Relaxed structures: Sc4Ni2ZnGa

Films of Sc4Ni2ZnGa with (10-10) faces were cut to different thicknesses. Each has the bulk's composition, and bare surfaces. Indices refer to the conventional cell of the ordered crystal (R-3m). On the cubic axes of the simpler crystal in which Zn and Ga aren't told apart, (10-10) is of the type {211}. The in-plane lattice was held at the bulk's, and all atoms relaxed.

Sc4Ni2ZnGa (R-3m), relaxed in PBEsol:
{"group": "R-3m", "cell": {"a": 4.549, "c": 22.316}, "sites": [["Ga", "3b", 0, 0, 0.5], ["Ni", "6c", 0, 0, 0.2492], ["Sc", "6c", 0, 0, 0.1242], ["Sc", "6c", 0, 0, 0.3744], ["Zn", "3a", 0, 0, 0]]}

The (10-10) surface of Sc4Ni2ZnGa (R-3m), 3.9 Å film, relaxed in r2SCAN:
24
Lattice="4.587 0 0 0 22.4991 0 0 0 15.6264" pbc="T T F"
Sc 2.294 18.136 6.327
Sc 2.294 6.828 6.373
Zn 2.294 15.12 6.411
Ga 2.294 3.69 6.525
Sc 2.294 0.886 6.583
Sc 2.294 12.276 6.601
Ni 2.294 9.434 7.256
Ni 2.294 20.66 7.281
Ni 0 2.01 7.643
Sc 0 4.702 7.683
Sc 0 15.907 7.655
Zn 0 7.5 7.813
Ga 0 18.749 7.813
Sc 0 10.297 7.943
Ni 0 12.989 7.983
Sc 0 21.592 7.971
Ni 2.294 16.839 8.345
Ni 2.294 5.566 8.37
Sc 2.294 2.724 9.026
Sc 2.294 14.113 9.043
Ga 2.294 11.31 9.101
Zn 2.294 22.378 9.216
Sc 2.294 8.171 9.253
Sc 2.294 19.363 9.299

The (10-10) surface of Sc4Ni2ZnGa (R-3m), 3.9 Å film, relaxed in PBEsol:
24
Lattice="4.5489 0 0 0 22.3161 0 0 0 15.6264" pbc="T T F"
Sc 2.274 17.981 6.331
Sc 2.274 6.768 6.375
Zn 2.274 14.98 6.399
Ga 2.274 3.656 6.518
Sc 2.274 0.865 6.606
Sc 2.274 12.161 6.61
Ni 2.274 9.349 7.252
Ni 2.274 20.483 7.282
Sc 0 15.778 7.633
Ni 0 1.984 7.652
Sc 0 4.659 7.68
Zn 0 7.439 7.813
Ga 0 18.597 7.813
Sc 0 10.219 7.947
Ni 0 12.894 7.974
Sc 0 21.415 7.994
Ni 2.274 16.711 8.345
Ni 2.274 5.528 8.375
Sc 2.274 2.716 9.016
Sc 2.274 14.013 9.02
Ga 2.274 11.221 9.109
Zn 2.274 22.213 9.228
Sc 2.274 8.11 9.251
Sc 2.274 19.212 9.296

The (10-10) surface of Sc4Ni2ZnGa (R-3m), 5.3 Å film, relaxed in r2SCAN:
32
Lattice="4.587 0 0 0 22.4991 0 0 0 16.9396" pbc="T T F"
Ga 2.294 4.074 6.342
Sc 2.294 18.094 6.424
Sc 2.294 6.896 6.457
Zn 2.294 15.155 6.484
Sc 2.294 1.318 6.601
Sc 2.294 12.309 6.638
Ni 2.294 20.827 6.945
Ni 2.294 9.58 7.034
Sc 0 21.588 7.615
Sc 0 4.528 7.728
Sc 0 10.236 7.722
Sc 0 15.898 7.793
Ga 0 18.772 7.775
Zn 0 7.426 7.971
Ni 0 12.934 8.23
Ni 0 1.701 8.28
Ni 2.294 5.799 8.659
Ni 2.294 17.064 8.709
Zn 2.294 0.074 8.969
Sc 2.294 14.1 9.147
Sc 2.294 2.971 9.212
Ga 2.294 11.226 9.164
Sc 2.294 19.762 9.218
Sc 2.294 8.41 9.325
Ni 0 20.419 9.906
Ni 0 9.172 9.995
Sc 0 6.182 10.339
Sc 0 17.69 10.301
Sc 0 0.603 10.483
Sc 0 11.904 10.515
Zn 0 14.844 10.455
Ga 0 3.426 10.597

The (10-10) surface of Sc4Ni2ZnGa (R-3m), 5.3 Å film, relaxed in PBEsol:
32
Lattice="4.5489 0 0 0 22.3161 0 0 0 16.9396" pbc="T T F"
Ga 2.274 3.988 6.368
Sc 2.274 17.917 6.446
Sc 2.274 6.804 6.471
Zn 2.274 15.003 6.504
Sc 2.274 1.249 6.613
Sc 2.274 12.187 6.652
Ni 2.274 9.465 7.039
Ni 2.274 20.613 6.962
Sc 0 21.425 7.642
Sc 0 4.526 7.747
Sc 0 10.176 7.734
Sc 0 15.785 7.803
Ga 0 18.641 7.76
Zn 0 7.39 7.941
Ni 0 12.839 8.202
Ni 0 1.702 8.253
Ni 2.274 5.736 8.686
Ni 2.274 16.916 8.738
Zn 2.274 0.049 8.999
Sc 2.274 13.97 9.137
Sc 2.274 2.912 9.193
Ga 2.274 11.114 9.18
Sc 2.274 19.579 9.205
Sc 2.274 8.33 9.297
Ni 0 20.29 9.901
Ni 0 9.142 9.977
Sc 0 6.19 10.326
Sc 0 17.568 10.288
Zn 0 14.752 10.436
Sc 0 0.635 10.468
Sc 0 11.838 10.494
Ga 0 3.451 10.571

The (10-10) surface of Sc4Ni2ZnGa (R-3m), 6.6 Å film, relaxed in r2SCAN:
40
Lattice="4.587 0 0 0 22.4991 0 0 0 18.2528" pbc="T T F"
Zn 2.294 14.979 6.392
Sc 2.294 17.904 6.403
Sc 2.294 12.102 6.495
Sc 2.294 1.112 6.573
Ga 2.294 3.902 6.599
Sc 2.294 6.739 6.553
Ni 2.294 20.688 6.913
Ni 2.294 9.471 7.063
Ga 0 18.991 7.306
Sc 0 16.047 7.695
Sc 0 10.265 7.813
Ni 0 13.084 7.807
Sc 0 21.679 7.766
Ni 0 1.835 7.957
Sc 0 4.651 8.008
Zn 0 7.458 7.954
Ni 2.294 5.783 8.92
Sc 2.294 14.061 8.962
Sc 2.294 19.674 9.029
Zn 2.294 0 9.126
Ga 2.294 11.25 9.126
Sc 2.294 2.825 9.224
Sc 2.294 8.438 9.291
Ni 2.294 16.716 9.333
Sc 0 17.848 10.245
Zn 0 15.041 10.299
Ni 0 20.664 10.296
Ni 0 9.415 10.446
Sc 0 12.234 10.44
Sc 0 0.82 10.487
Sc 0 6.452 10.558
Ga 0 3.508 10.947
Ni 2.294 13.028 11.19
Ni 2.294 1.811 11.34
Sc 2.294 15.76 11.7
Ga 2.294 18.597 11.653
Sc 2.294 21.388 11.68
Sc 2.294 4.595 11.85
Sc 2.294 10.397 11.758
Zn 2.294 7.521 11.861

The (10-10) surface of Sc4Ni2ZnGa (R-3m), 6.6 Å film, relaxed in PBEsol:
40
Lattice="4.5489 0 0 0 22.3161 0 0 0 18.2528" pbc="T T F"
Zn 2.274 14.873 6.403
Sc 2.274 17.775 6.435
Sc 2.274 12.007 6.512
Sc 2.274 1.071 6.576
Ga 2.274 3.858 6.574
Sc 2.274 6.686 6.566
Ni 2.274 20.518 6.946
Ni 2.274 9.385 7.075
Ga 0 18.834 7.369
Sc 0 15.939 7.732
Sc 0 10.193 7.819
Ni 0 12.947 7.841
Sc 0 21.502 7.784
Zn 0 7.412 7.949
Ni 0 1.816 7.962
Sc 0 4.62 7.977
Ni 2.274 5.729 8.907
Sc 2.274 13.948 8.959
Zn 2.274 0 9.126
Ga 2.274 11.158 9.126
Sc 2.274 19.512 9.067
Sc 2.274 2.804 9.186
Sc 2.274 8.368 9.294
Ni 2.274 16.587 9.346
Zn 0 14.905 10.304
Sc 0 17.696 10.276
Ni 0 20.501 10.29
Ni 0 9.369 10.412
Sc 0 12.124 10.434
Sc 0 0.814 10.469
Sc 0 6.377 10.521
Ga 0 3.483 10.884
Ni 2.274 12.931 11.178
Ni 2.274 1.798 11.307
Sc 2.274 10.309 11.741
Sc 2.274 15.63 11.686
Ga 2.274 18.459 11.679
Sc 2.274 21.245 11.677
Sc 2.274 4.541 11.818
Zn 2.274 7.443 11.85
